Crystal record: Y2Ni8SnGe (Immm)

Y2Ni8SnGe was modelled from YNi4Si (Cmmm) by replacing Si by Sn, then replacing 50% of the Sn by Ge in an ordered pattern.

We optimised the atoms and lattice with plane-wave r2SCAN in our DFT code, keeping the symmetry. For comparison we relaxed it with the hybrid HSE06 (our DFT code) and PBEsol (our DFT code).

Computing times, on virtual CPUs of a shared AMD EPYC server
Method | k-points | One run
r2SCAN (our DFT code) | 7×7×7 | 1.9 min on 1 CPU
PBEsol (our DFT code) | 7×7×7 | 88 s on 1 CPU
r2SCAN (our DFT code, second run) | 7×7×7 | 81 s on 1 CPU
mBEEF (VASP) | 7×7×7 | not given
HSEsol (our DFT code) | 7×7×7 | 74 s on 12 CPUs
HSE06 (our DFT code) | 7×7×7 | 90 s on 16 CPUs
One run is the wall time to compute the 12-atom cell from scratch, at fixed geometry with those k-points, plus any analysis of its bands, orbitals and charges, which differs between methods.

The properties listed below are for a state with no moment on Ni. HSE06 tends to make a metal's bands too wide and its moments too large, so a GGA is often nearer to measurement. The density of states is a broadened average over interpolated bands, and can be 20% or more from the value at the Fermi level itself.

Property | r2SCAN | HSE06 | PBEsol
Formation energy (eV/atom) | −0.418 | −0.422 | −0.470
Volume per atom (Å³) | 14.37 | 14.42 | 14.15
Bulk modulus (GPa) | n/a | n/a | 157
Density of states within 0.4 eV of E_F (states/eV per atom) | 0.71 | 0.47 | 0.74
Shear modulus (GPa) | n/a | n/a | 69
Debye temperature from elasticity (K) | n/a | n/a | 398

It has no band gap in r2SCAN, and the states at the Fermi level are mainly Ni d. It has none in HSEsol or HSE06 either.

At 0 K, r2SCAN finds no imaginary vibration at the zone centre. Its r2SCAN energy of mixing from YNi4Sn and YNi4Ge in the Cmmm structure is +7 meV/atom.

The crystal is orthorhombic (Immm). Its primitive cell in POSCAR format:
Y2Ni8SnGe
1.0
-4.9881 0 0
2.494 -4.2778 4.0409
-2.494 4.2778 4.0409
Ge Sn Ni Y
1 1 8 2
Direct
0.5 0.25 0.25
0.5 0.75 0.75
0.5106 0.0102 0.4898
0.4894 0.4898 0.0102
0.9903 0.4898 0.0102
0.0097 0.0102 0.4898
0.6758 0.179 0.8274
0.6758 0.6726 0.321
0.3242 0.8274 0.179
0.3242 0.321 0.6726
0 0.0106 0.0106
0 0.4894 0.4894